Computed properties of Mo4SiCN2 (Pmm2)

The starting structure is that of Mo2CN (Pmm2), with half of the C replaced by Si in one ordered arrangement.

We optimised the atoms and lattice with plane-wave PBEsol in our DFT code, keeping the symmetry. For comparison we relaxed it with the hybrid HSE06 (our DFT code) and the machine-learned potential PET-OMat-S.

Computing times, on virtual CPUs of a shared AMD EPYC server
Method | k-points | One run
PBEsol (our DFT code) | 13×7×8 | 72 s on 1 CPU
r2SCAN (our DFT code) | 13×7×8 | 98 s on 1 CPU
rMS-RPBEl (VASP) | 13×7×8 | not given
HSE06 (our DFT code) | 11×6×7 | 89 s on 6 CPUs
HISS (our DFT code) | 11×6×7 | 1.9 min on 4 CPUs
PET-OMat-S | n/a | under 1 s on 1 CPU
PBEsol+DMFT (w2dynamics) | 12×8×6 | not given
One run is the wall time to compute the 8-atom cell from scratch, at fixed geometry with those k-points, plus any analysis of its bands, orbitals and charges, which differs between methods. DMFT's k-points and times are for primitive cells, which can have fewer atoms, and one run covers its bands and all the iterations of its loop.

The formation energy's elemental references include diamond-cubic C. The resistivity is only the part that phonons cause in a perfect, ordered crystal, by the Boltzmann equation with harmonic phonons and no thermal expansion. In tests, half of 74 compounds measured 1.1 to 2 times r2SCAN's value, or 1.2 to 2.1 times PBEsol's, in part from their defects. A quarter measured more, carbides often several times as much, and a few about a third less than was computed. The mean over directions is the inverse of the mean conductivity, and is near a polycrystal's value. HSE06 tends to make a metal's bands too wide and its moments too large, so a GGA is often nearer to measurement.

data_Mo4SiCN2
_symmetry_space_group_name_H-M 'Pmm2'
_symmetry_Int_Tables_number 25
_cell_length_a 2.944
_cell_length_b 5.851
_cell_length_c 5.189
_cell_angle_alpha 90
_cell_angle_beta 90
_cell_angle_gamma 90
loop_
_atom_site_label
_atom_site_fract_x
_atom_site_fract_y
_atom_site_fract_z
C1 0 0 0.0059
N1 0.5 0 0.4896
N2 0.5 0.5 0.5012
Si1 0 0.5 0.0023
Mo1 0.5 0.2298 0.815
Mo2 0 0.2407 0.3522

Method | Formation energy (eV/atom) | Volume per atom (Å³) | Resistivity from phonons at 300 K (mean over directions), in μΩ cm | Bulk modulus (GPa)
PBEsol | −0.224 | 11.17 | 28.4 | 312
HSE06 | −0.082 | 11.13 | n/a | n/a
PET-OMat-S | −0.137 | 11.48 | n/a | 295

It has no band gap in PBEsol, and the states at the Fermi level are mainly Mo d. It has none in HSE06 or HISS either. Dynamical mean-field theory (PBEsol+DMFT in w2dynamics; U = 3.7 eV and J = 0.53 eV on Mo d; a static U of 6 eV on N p) describes the paramagnet at 600 K. Such results depend on U and J, and some true Mott insulators stay metals. The paramagnet is a Fermi liquid. It has a mass enhancement of 1.1 and no large unscreened d moment.

At 0 K, PBEsol finds no imaginary vibration in a supercell of 128 atoms.